Computed properties of Ba2LaAcO4Cl2 (Amm2)

Ba2LaAcO4Cl2 was derived from BaAcO2I (I4mm) by replacing 50% of the Ac by La in an ordered pattern, then replacing I by Cl.

Method
VASP relaxed the cell in r2SCAN, with PBE PAW potentials (O, Cl, Ba_sv_GW, La, Ac), a 520 eV cutoff, Gaussian smearing of 0.02 eV. A copy was also relaxed with the hybrid HSE06 (VASP) and PBEsol (VASP).

Computing times, on virtual CPUs of a shared AMD EPYC server
Method | k-points | One run
r2SCAN (VASP) | 4×5×5 | 6.4 min on 4 CPUs
PBEsol (VASP) | 4×5×5 | 4.1 min on 2 CPUs
r2SCAN+rVV10 (VASP) | 4×5×5 | 4.4 min on 12 CPUs
TASK (VASP) | 4×5×5 | 5.3 min on 2 CPUs
HSE06 (VASP) | 2×2×2 | 6.6 min on 4 CPUs
B3LYP (VASP) | 2×3×3 | 3.4 min on 12 CPUs
One run is the wall time to compute the 10-atom cell from scratch, at fixed geometry with those k-points, plus any analysis of its bands, orbitals and charges, which differs between methods. Semilocal runs correct the energies, forces and stresses of HSE06 (VASP) for a coarse k-mesh, and a single run's time leaves them out.

A machine-learned potential finds that this structure, once disturbed, distorts and gains at least 46 meV per atom. Spin-orbit coupling is left out of the properties listed below, though the crystal holds Ac. Optical values are for the mean permittivity over polarisations, from direct transitions, broadened by 0.1 eV or more, and lack excitons, local fields and phonons. They have a k-mesh of their own (6×8×8), which can leave them a few per cent off. The onset of absorption is not the band gap. In tests on known crystals, it was typically 23% too low in PBEsol and 8% too low in r2SCAN. In tests on transparent crystals, the index at 589 nm was typically 11% too high in PBEsol and 6% too high in r2SCAN. The HSE06 k-mesh is coarse, which can put its gap about 0.1 eV off.

Properties
Property | r2SCAN | HSE06 | PBEsol
Band gap (eV) | 3.71 | 4.50 | 3.23
Formation energy (eV/atom) | −3.252 | −3.078 | −3.015
Volume per atom (Å³) | 23.61 | 23.99 | 22.79
Onset of strong absorption (10 per μm), in eV | 5.15 | n/a | 4.61
Reflectance at 589 nm (%) | 10.6 | n/a | 12.8
Refractive index at 589 nm | 1.97 | n/a | 2.11

In r2SCAN the gap is direct; the valence edge is mainly O p.

Stability
At 0 K, the machine-learned potential MACE-MPA-0 finds it unstable, with imaginary vibration at the zone centre (down to 47i cm⁻¹).

Structure
The crystal is orthorhombic, Amm2 (No. 38), with a = 5.937 Å, b = 5.937 Å, c = 13.398 Å. Its sites are O 8f (0.248, 0.252, 0.0963); Cl 2b (1/2, 0, 0.8334), 2a (0, 0, 0.3334); Ba 2a (0, 0, 0.9884), 2b (1/2, 0, 0.4894); La 2a (0, 0, 0.6698); Ac 2b (1/2, 0, 0.1795).